Relaxed structures: FeCo

In FeCo, every Co atom was replaced by Ni or Pt. Each began in the structure of FeCo, and the atoms and the lattice relaxed within its symmetry.

FePt (Pm-3m), held on the lattice of FeCo, spin-polarized, relaxed in PBE (VASP):
{"group": "Pm-3m", "cell": {"a": 2.842}, "sites": [["Fe", "1a", 0, 0, 0], ["Pt", "1b", 0.5, 0.5, 0.5]]}
